Relaxed structures: InSb

The amount of Co in InSb was varied, by putting it in place of one In atom (site 1 of 2) in cells of 24 and 12 atoms. In each cell the atoms and the lattice relaxed.

Co substituting for In (site 1 of 2) in InSb (Cmcm), 8.33% Co, relaxed in r2SCAN:
24
Lattice="6.0393 -0.0474 0.0731 0.0465 -6.0678 0.0378 -3.2631 3.1669 -18.4926" pbc="T T T"
Sb 2.851 -2.955 -17.288
Sb -0.192 0.075 -17.113
In -0.178 -2.943 -16.858
In 2.813 0.093 -16.765
In 2.929 -3.094 -14.068
Sb -0.095 -3.11 -13.897
Sb 2.895 -0.057 -13.81
In -0.133 -0.083 -13.37
In -0.162 -3.037 -10.898
Sb 2.855 -2.963 -10.83
In 2.839 0.069 -10.768
Sb -0.202 0.068 -10.35
Sb 2.743 -2.76 -7.984
In -0.307 -1.965 -7.869
In 2.416 0.33 -7.584
Sb -0.432 0.535 -6.099
In 2.787 -2.811 -4.852
Sb -0.293 -2.276 -4.75
Sb 2.291 0.293 -4.578
Co -0.049 -0.004 -3.653
In 0.345 -3.896 -2.206
In 3.838 -0.468 -2.095
Sb 0.852 -0.947 -1.552
Sb 3.393 -3.509 -1.414

Co substituting for In (site 1 of 2) in InSb (Cmcm), 8.33% Co, relaxed in PBEsol:
24
Lattice="5.9738 -0.0257 0.0759 0.0261 -6.0265 -0.0916 -3.2363 2.7446 -17.8088" pbc="T T T"
Sb -3.036 -2.797 -16.97
In -0.056 -3.183 -16.607
Sb -0.236 -0.161 -16.394
In 2.726 0.156 -16.323
In 2.969 -3.162 -13.831
Sb -0.027 -3.343 -13.592
Sb 2.933 -0.16 -13.368
In -0.058 -0.339 -12.906
In -0.145 -3.291 -10.601
Sb 2.84 -3.081 -10.624
In 2.857 -0.07 -10.377
Sb -0.165 -0.213 -9.898
Sb 2.696 -3.049 -7.751
In -0.316 -2.396 -7.573
In 2.341 0.003 -7.331
Sb -0.537 0.302 -6.006
In 2.723 -2.956 -4.631
Sb -0.313 -2.456 -4.543
Sb 2.215 0.106 -4.346
Co -0.165 -0.15 -3.568
In 0.226 -4.185 -2.03
In 3.725 -0.517 -1.858
Sb 0.709 -1.232 -1.507
Sb 3.216 -3.529 -1.407

Co substituting for In (site 1 of 2) in InSb (Cmcm), 8.33% Co, relaxed in HSE06:
24
Lattice="6.0213 -0.0537 0.0666 0.0531 -6.0577 0.0074 -3.2394 3.0737 -18.328" pbc="T T T"
Sb 2.843 -2.901 -17.242
Sb -0.199 0.085 -16.953
In -0.178 -2.927 -16.805
In 2.795 0.128 -16.699
In 2.973 -3.191 -14.069
Sb -0.042 -3.207 -13.835
Sb 2.933 -0.162 -13.74
In -0.085 -0.181 -13.253
In -0.128 -3.087 -10.848
Sb 2.88 -2.98 -10.772
In 2.877 0.044 -10.722
Sb -0.163 0.021 -10.235
Sb 2.742 -2.829 -7.942
In -0.308 -2.033 -7.79
In 2.385 0.258 -7.532
Sb -0.454 0.491 -6.021
In 2.784 -2.851 -4.76
Sb -0.288 -2.291 -4.7
Sb 2.253 0.254 -4.528
Co -0.051 -0.052 -3.588
In 0.333 -3.974 -2.131
In 3.829 -0.529 -2.05
Sb 0.859 -1.026 -1.517
Sb 3.363 -3.549 -1.393

Co substituting for In (site 1 of 2) in InSb (Cmcm), 16.7% Co, relaxed in r2SCAN (doubtful: the cells may differ in a second way, such as a distortion that only some of them made, so their differences needn't come from the stated change):
12
Lattice="2.9722 -2.9715 0.0056 2.8953 2.8957 0.0004 0.02 -0.0167 19.3232" pbc="T T T"
Sb 2.987 -1.548 1.402
In 2.949 1.386 1.812
In 2.988 -1.547 4.554
Sb 2.951 1.385 4.87
In 2.944 1.394 7.856
Sb 2.982 -1.54 8.369
In 2.983 -1.542 11.248
Sb 2.935 1.4 12.082
Sb 2.507 -1.067 14.516
Co 2.922 1.414 14.565
Sb 2.977 1.36 17.05
In 3.026 -1.584 17.798

Co substituting for In (site 1 of 2) in InSb (Cmcm), 16.7% Co, relaxed in PBEsol (doubtful: the cells may differ in a second way, such as a distortion that only some of them made, so their differences needn't come from the stated change):
12
Lattice="2.9371 -2.9367 0.0062 2.8745 2.875 -0.0001 0.0204 -0.0206 19.0739" pbc="T T T"
Sb 2.953 -1.525 1.407
In 2.921 1.382 1.795
In 2.955 -1.526 4.552
Sb 2.925 1.379 4.815
In 2.916 1.388 7.773
Sb 2.948 -1.518 8.205
In 2.934 -1.507 11.068
Sb 2.897 1.406 11.912
Sb 2.519 -1.092 14.323
Co 2.9 1.402 14.367
Sb 2.956 1.347 16.824
In 2.995 -1.566 17.585

Co substituting for In (site 1 of 2) in InSb (Cmcm), 16.7% Co, relaxed in HSE06 (doubtful: the cells may differ in a second way, such as a distortion that only some of them made, so their differences needn't come from the stated change):
12
Lattice="2.9629 -2.963 0.006 2.8835 2.8846 0.0002 0.0206 -0.0191 19.2551" pbc="T T T"
Sb 2.958 -1.524 1.381
In 2.919 1.399 1.804
In 2.984 -1.551 4.534
Sb 2.946 1.372 4.858
In 2.92 1.404 7.839
Sb 2.959 -1.519 8.352
In 3.002 -1.575 11.22
Sb 2.948 1.363 12.029
Sb 2.474 -1.037 14.462
Co 2.834 1.485 14.515
Sb 3.015 1.302 17
In 3.07 -1.638 17.721
